WMo2HfN4 (P-3m1)

WMo2HfN4 was derived from WMo2RuN4 (P-3m1; itself made from MoN by substitution) by replacing Ru by Hf.

Structure relaxed by PBEsol in the program VASP. Relaxed separately: the machine-learned potential PET-OMat-S.

Computing times, on virtual CPUs of a shared server
Method | k-points | One run
PBEsol (VASP) | 16×16×4 | 3.4 min on 1 CPU
PET-OMat-S | n/a | under 1 s on 1 CPU
One run is the wall time to compute the 8-atom cell from scratch, at fixed geometry with those k-points, plus any analysis of its bands, orbitals and charges, which differs between methods.

The density of states is a broadened average over interpolated bands, and can be 20% or more from the value at the Fermi level itself.

data_WMo2HfN4
_symmetry_space_group_name_H-M 'P-3m1'
_symmetry_Int_Tables_number 164
_cell_length_a 2.863
_cell_length_b 2.863
_cell_length_c 11.549
_cell_angle_alpha 90
_cell_angle_beta 90
_cell_angle_gamma 120
loop_
_atom_site_label
_atom_site_fract_x
_atom_site_fract_y
_atom_site_fract_z
N1 0.6667 0.3333 0.3618
N2 0.6667 0.3333 0.126
Mo1 0 0 0.2461
Hf1 0 0 0.5
W1 0 0 0

Property | Method and value
Formation energy (eV/atom) | PBEsol gives −0.790, PET-OMat-S gives −0.638
Volume per atom (Å³) | PBEsol gives 10.24, PET-OMat-S gives 10.53
Bulk modulus (GPa) | PET-OMat-S gives 330
Density of states at E_F (states/eV per atom) | PBEsol gives 0.33

It has no band gap in PBEsol, and the states at the Fermi level are mainly Mo d and W d.

At 0 K, PET-OMat-S finds no imaginary vibration in a supercell of 32 atoms.